Relaxed structures: BaAgBi

Films of BaAgBi with (11-20) faces were cut to different thicknesses. Each has the bulk's composition, and bare surfaces. The in-plane lattice was held at the bulk's, and all atoms relaxed.

The (11-20) surface of BaAgBi (P-6m2), 4.9 Å film, relaxed in r2SCAN:
6
Lattice="4.8318 0 0 0 8.5446 0 0 0 15.4339" pbc="T T F"
Bi 2.416 1.439 6.429
Ba 0 4.165 6.715
Ag 2.416 7.213 6.693
Ag 2.416 2.941 8.74
Ba 0 8.438 8.719
Bi 2.416 5.711 9.005

The (11-20) surface of BaAgBi (P-6m2), 4.9 Å film, relaxed in PBEsol:
6
Lattice="4.7471 0 0 0 8.4312 0 0 0 15.4339" pbc="T T F"
Bi 2.374 1.407 6.401
Ba 0 4.14 6.734
Ag 2.374 7.1 6.729
Ag 2.374 2.884 8.705
Ba 0 8.356 8.699
Bi 2.374 5.623 9.033

The (11-20) surface of BaAgBi (P-6m2), 7.3 Å film, relaxed in r2SCAN:
9
Lattice="4.8318 0 0 0 8.5446 0 0 0 17.8678" pbc="T T F"
Bi 2.416 1.555 6.294
Ba 0 4.069 6.578
Ag 2.416 7.4 6.877
Ba 0 0.089 8.934
Ag 2.416 2.564 8.934
Bi 2.416 5.478 8.934
Ag 2.416 7.4 10.991
Ba 0 4.069 11.29
Bi 2.416 1.555 11.573

The (11-20) surface of BaAgBi (P-6m2), 7.3 Å film, relaxed in PBEsol:
9
Lattice="4.7471 0 0 0 8.4312 0 0 0 17.8678" pbc="T T F"
Bi 2.374 1.534 6.315
Ba 0 4.054 6.613
Ag 2.374 7.278 6.868
Ba 0 0.069 8.934
Ag 2.374 2.526 8.934
Bi 2.374 5.398 8.934
Ag 2.374 7.278 11
Ba 0 4.054 11.255
Bi 2.374 1.534 11.553

The (11-20) surface of BaAgBi (P-6m2), 9.7 Å film, relaxed in r2SCAN:
12
Lattice="4.8318 0 0 0 8.5446 0 0 0 20.3016" pbc="T T F"
Bi 2.416 1.572 6.375
Ba 0 4.088 6.587
Ag 2.416 7.406 6.774
Ba 0 0.02 8.896
Bi 2.416 5.574 8.86
Ag 2.416 2.701 8.961
Ag 2.416 6.973 11.341
Bi 2.416 1.302 11.442
Ba 0 4.293 11.406
Ag 2.416 3.134 13.527
Ba 0 8.361 13.714
Bi 2.416 5.844 13.926

The (11-20) surface of BaAgBi (P-6m2), 9.7 Å film, relaxed in PBEsol:
12
Lattice="4.7471 0 0 0 8.4312 0 0 0 20.3016" pbc="T T F"
Bi 2.374 1.547 6.394
Ba 0 4.066 6.637
Ag 2.374 7.29 6.804
Ba 0 0.013 8.909
Bi 2.374 5.496 8.895
Ag 2.374 2.665 8.957
Ag 2.374 6.881 11.345
Bi 2.374 1.281 11.407
Ba 0 4.229 11.393
Ag 2.374 3.074 13.498
Ba 0 8.282 13.665
Bi 2.374 5.763 13.908

The (11-20) surface of BaAgBi (P-6m2), 12.2 Å film, relaxed in r2SCAN:
15
Lattice="4.8318 0 0 0 8.5446 0 0 0 22.7355" pbc="T T F"
Bi 2.416 1.571 6.273
Ba 0 4.115 6.568
Ag 2.416 7.416 6.798
Ag 2.416 2.698 8.85
Ba 0 0.039 8.889
Bi 2.416 5.584 8.911
Bi 2.416 1.401 11.368
Ba 0 4.194 11.368
Ag 2.416 7.097 11.368
Ba 0 0.039 13.846
Bi 2.416 5.584 13.825
Ag 2.416 2.698 13.886
Ag 2.416 7.416 15.938
Ba 0 4.115 16.168
Bi 2.416 1.571 16.463

The (11-20) surface of BaAgBi (P-6m2), 12.2 Å film, relaxed in PBEsol:
15
Lattice="4.7471 0 0 0 8.4312 0 0 0 22.7355" pbc="T T F"
Bi 2.374 1.55 6.313
Ba 0 4.104 6.634
Ag 2.374 7.3 6.833
Ba 0 0.028 8.921
Ag 2.374 2.657 8.873
Bi 2.374 5.505 8.949
Bi 2.374 1.381 11.368
Ba 0 4.132 11.368
Ag 2.374 6.999 11.368
Ba 0 0.028 13.815
Bi 2.374 5.505 13.786
Ag 2.374 2.657 13.862
Ag 2.374 7.3 15.903
Ba 0 4.104 16.102
Bi 2.374 1.55 16.422
